Computed properties of YRu2Cu2C (P4/mmm)

YRu2Cu2C was modelled from YRu2Zn2C (P4/mmm) by replacing Zn by Cu.

Method
We optimised the atoms and lattice with plane-wave r2SCAN, keeping the symmetry. For comparison we relaxed it with the hybrid HSE06.

Computing times, on virtual CPUs of a shared AMD EPYC server
Method | k-points | One run
r2SCAN | 10×10×7 | 42 s on 1 CPU
r2SCAN+SOC | 10×10×7 | 50 s on 2 CPUs
HSE06 | 8×8×6 | 39 s on 4 CPUs
One run is the wall time to compute the 6-atom cell from scratch, at fixed geometry with those k-points, plus any analysis of its bands, orbitals and charges, which differs between methods.

The formation energy's elemental references include diamond-cubic C. The plasma energy is the unscreened one, from the bands' slopes on the Fermi surface, which was sampled on a fine grid of its own, and not on the k-mesh. It is not the plasmon's energy, which is shifted by transitions between bands. Among metals that have been measured, Drude fits to optical data mostly come within 10% of such values for simple and noble metals. They are up to about 40% lower for transition metals and their compounds, and lower still for strongly correlated ones. The mean over directions is a root mean square. The product ρλ of resistivity and mean free path follows from the Fermi surface alone, which was sampled on a fine grid of its own, and not on the k-mesh. It assumes one mean free path λ for all electrons, and gives neither ρ nor λ by itself. The smaller it is, the less resistivity a thin film's or wire's surfaces add. As a guide to real films it is rough: among metals that have been measured, fits to resistivity against thickness match it for some, and are larger for most, at times tenfold. The mean over directions is a harmonic one. HSE06 tends to make a metal's bands too wide and its moments too large, so a GGA is often nearer to measurement.

Structure
The crystal is tetragonal (P4/mmm). Its primitive cell in POSCAR format:
YRu2Cu2C
1.0
4.0643 0 0
0 4.0643 0
0 0 5.2341
C Cu Y Ru
1 2 1 2
Direct
0 0 0.5
0.5 0.5 0.2185
0.5 0.5 0.7815
0 0 0
0 0.5 0.5
0.5 0 0.5

Properties
Formation energy (eV/atom): r2SCAN gives −0.133, HSE06 gives −0.136
Volume per atom (Å³): r2SCAN gives 14.41, HSE06 gives 14.37
Drude plasma energy (mean over directions), in eV: r2SCAN gives 3.71
Resistivity times mean free path, ρλ (mean over directions), in 10⁻¹⁶ Ω m²: r2SCAN gives 13.0

It has no band gap in r2SCAN. It has none in HSE06 either.

Stability
At 0 K, PBEsol in a DFT program finds an imaginary vibration in a supercell of 648 atoms, which may only come from too few k-points, though HSE06 finds no imaginary vibration at the zone centre.